Relaxed structures: NbTiSe3Te

Biaxial strain was applied to NbTiSe3Te in the (0001) plane. Positive strain is tensile. Indices refer to the conventional cell of the ordered crystal (P3m1). The atoms and the rest of the lattice relaxed, so that the only stress is the imposed one.

NbTiSe3Te (P3m1), relaxed in r2SCAN+rVV10 (VASP):
{"group": "P3m1", "cell": {"a": 3.536, "c": 12.928}, "sites": [["Nb", "1a", 0, 0, 0.4832], ["Se", "1b", "1/3", "2/3", 0.3603], ["Se", "1c", "2/3", "1/3", 0.1311], ["Se", "1c", "2/3", "1/3", 0.8855], ["Te", "1b", "1/3", "2/3", 0.6318], ["Ti", "1a", 0, 0, 0.0082]]}

NbTiSe3Te (P3m1), relaxed in rev-vdW-DF2 (VASP):
{"group": "P3m1", "cell": {"a": 3.523, "c": 12.628}, "sites": [["Nb", "1a", 0, 0, 0.4848], ["Se", "1b", "1/3", "2/3", 0.3569], ["Se", "1c", "2/3", "1/3", 0.1333], ["Se", "1c", "2/3", "1/3", 0.8804], ["Te", "1b", "1/3", "2/3", 0.6379], ["Ti", "1a", 0, 0, 0.0066]]}

NbTiSe3Te (P3m1), -1.5% biaxial strain in the (0001) plane, relaxed in r2SCAN+rVV10 (VASP):
{"group": "P3m1", "cell": {"a": 3.483, "c": 13.018}, "sites": [["Nb", "1a", 0, 0, 0.4831], ["Se", "1b", "1/3", "2/3", 0.3594], ["Se", "1c", "2/3", "1/3", 0.1315], ["Se", "1c", "2/3", "1/3", 0.8856], ["Te", "1b", "1/3", "2/3", 0.632], ["Ti", "1a", 0, 0, 0.0084]]}

NbTiSe3Te (P3m1), -1.5% biaxial strain in the (0001) plane, relaxed in rev-vdW-DF2 (VASP):
{"group": "P3m1", "cell": {"a": 3.47, "c": 12.759}, "sites": [["Nb", "1a", 0, 0, 0.4839], ["Se", "1b", "1/3", "2/3", 0.3557], ["Se", "1c", "2/3", "1/3", 0.1342], ["Se", "1c", "2/3", "1/3", 0.8816], ["Te", "1b", "1/3", "2/3", 0.6373], ["Ti", "1a", 0, 0, 0.0074]]}

NbTiSe3Te (P3m1), -0.75% biaxial strain in the (0001) plane, relaxed in r2SCAN+rVV10 (VASP):
{"group": "P3m1", "cell": {"a": 3.509, "c": 12.975}, "sites": [["Nb", "1a", 0, 0, 0.4832], ["Se", "1b", "1/3", "2/3", 0.3598], ["Se", "1c", "2/3", "1/3", 0.1313], ["Se", "1c", "2/3", "1/3", 0.8856], ["Te", "1b", "1/3", "2/3", 0.6319], ["Ti", "1a", 0, 0, 0.0083]]}

NbTiSe3Te (P3m1), -0.75% biaxial strain in the (0001) plane, relaxed in rev-vdW-DF2 (VASP):
{"group": "P3m1", "cell": {"a": 3.496, "c": 12.7}, "sites": [["Nb", "1a", 0, 0, 0.4842], ["Se", "1b", "1/3", "2/3", 0.3563], ["Se", "1c", "2/3", "1/3", 0.1338], ["Se", "1c", "2/3", "1/3", 0.8811], ["Te", "1b", "1/3", "2/3", 0.6375], ["Ti", "1a", 0, 0, 0.0071]]}

NbTiSe3Te (P3m1), +0.75% biaxial strain in the (0001) plane, relaxed in r2SCAN+rVV10 (VASP):
{"group": "P3m1", "cell": {"a": 3.562, "c": 12.878}, "sites": [["Nb", "1a", 0, 0, 0.4835], ["Se", "1b", "1/3", "2/3", 0.3608], ["Se", "1c", "2/3", "1/3", 0.1308], ["Se", "1c", "2/3", "1/3", 0.8852], ["Te", "1b", "1/3", "2/3", 0.6319], ["Ti", "1a", 0, 0, 0.0078]]}

NbTiSe3Te (P3m1), +0.75% biaxial strain in the (0001) plane, relaxed in rev-vdW-DF2 (VASP):
{"group": "P3m1", "cell": {"a": 3.549, "c": 12.555}, "sites": [["Nb", "1a", 0, 0, 0.4854], ["Se", "1b", "1/3", "2/3", 0.3575], ["Se", "1c", "2/3", "1/3", 0.1329], ["Se", "1c", "2/3", "1/3", 0.8797], ["Te", "1b", "1/3", "2/3", 0.6384], ["Ti", "1a", 0, 0, 0.0061]]}

NbTiSe3Te (P3m1), +1.5% biaxial strain in the (0001) plane, relaxed in r2SCAN+rVV10 (VASP):
{"group": "P3m1", "cell": {"a": 3.589, "c": 12.805}, "sites": [["Nb", "1a", 0, 0, 0.4839], ["Se", "1b", "1/3", "2/3", 0.3613], ["Se", "1c", "2/3", "1/3", 0.1305], ["Se", "1c", "2/3", "1/3", 0.8846], ["Te", "1b", "1/3", "2/3", 0.6324], ["Ti", "1a", 0, 0, 0.0074]]}

NbTiSe3Te (P3m1), +1.5% biaxial strain in the (0001) plane, relaxed in rev-vdW-DF2 (VASP):
{"group": "P3m1", "cell": {"a": 3.576, "c": 12.494}, "sites": [["Nb", "1a", 0, 0, 0.4857], ["Se", "1b", "1/3", "2/3", 0.3581], ["Se", "1c", "2/3", "1/3", 0.1325], ["Se", "1c", "2/3", "1/3", 0.8792], ["Te", "1b", "1/3", "2/3", 0.6386], ["Ti", "1a", 0, 0, 0.0058]]}

NbTiSe3Te (P3m1), +1.5% biaxial strain in the (0001) plane, other dimensions held, relaxed in r2SCAN+rVV10 (VASP):
{"group": "P3m1", "cell": {"a": 3.589, "c": 12.923}, "sites": [["Nb", "1a", 0, 0, 0.4833], ["Se", "1b", "1/3", "2/3", 0.3619], ["Se", "1c", "2/3", "1/3", 0.1301], ["Se", "1c", "2/3", "1/3", 0.886], ["Te", "1b", "1/3", "2/3", 0.6308], ["Ti", "1a", 0, 0, 0.0079]]}

NbTiSe3Te (P3m1), +1.5% biaxial strain in the (0001) plane, other dimensions held, relaxed in rev-vdW-DF2 (VASP):
{"group": "P3m1", "cell": {"a": 3.576, "c": 12.625}, "sites": [["Nb", "1a", 0, 0, 0.4853], ["Se", "1b", "1/3", "2/3", 0.3589], ["Se", "1c", "2/3", "1/3", 0.1319], ["Se", "1c", "2/3", "1/3", 0.8807], ["Te", "1b", "1/3", "2/3", 0.637], ["Ti", "1a", 0, 0, 0.0062]]}
